PtNiSn2 (Pnnm)

The starting structure is that of PtSi (Pnma), with Si replaced by Sn and half of the Pt replaced by Ni in one ordered arrangement.

How was it computed?
PBE: plane-wave DFT (VASP), gave the structure
SevenNet-l3i5: machine-learned potential, relaxed for itself

Computing times, on virtual CPUs of a shared server
Method | k-points | One run
PBE (VASP) | 10×8×6 | 4.7 min on 4 CPUs
SevenNet-l3i5 | n/a | under 1 s on 1 CPU
One run is the wall time to compute the 8-atom cell from scratch, at fixed geometry with those k-points, plus any analysis of its bands, orbitals and charges, which differs between methods.

The density of states is a broadened average over interpolated bands, and can be 20% or more from the value at the Fermi level itself. The properties listed below are for a state with no moment on Ni.

Where are the atoms?
{"space_group": "Pnnm (No. 58)", "abc_angstrom": [5.277, 7.072, 4.148], "angles": [90, 90, 90], "sites": [["Ni", "2c", 0, 0.5, 0], ["Sn", "4g", 0.7363, 0.1601, 0], ["Pt", "2b", 0, 0, 0.5]]}

What is known of its stability?
At 0 K, SevenNet-l3i5 finds no imaginary vibration in a supercell of 32 atoms.

What does the calculation predict?
Property | Method and value
Formation energy (eV/atom) | PBE gives −0.418, SevenNet-l3i5 gives −0.425
Volume per atom (Å³) | PBE gives 19.35, SevenNet-l3i5 gives 19.34
Bulk modulus (GPa) | SevenNet-l3i5 gives 118
Density of states at E_F (states/eV per atom) | PBE gives 0.41

It has no band gap in PBE, and the states at the Fermi level are mainly Ni d and Sn p.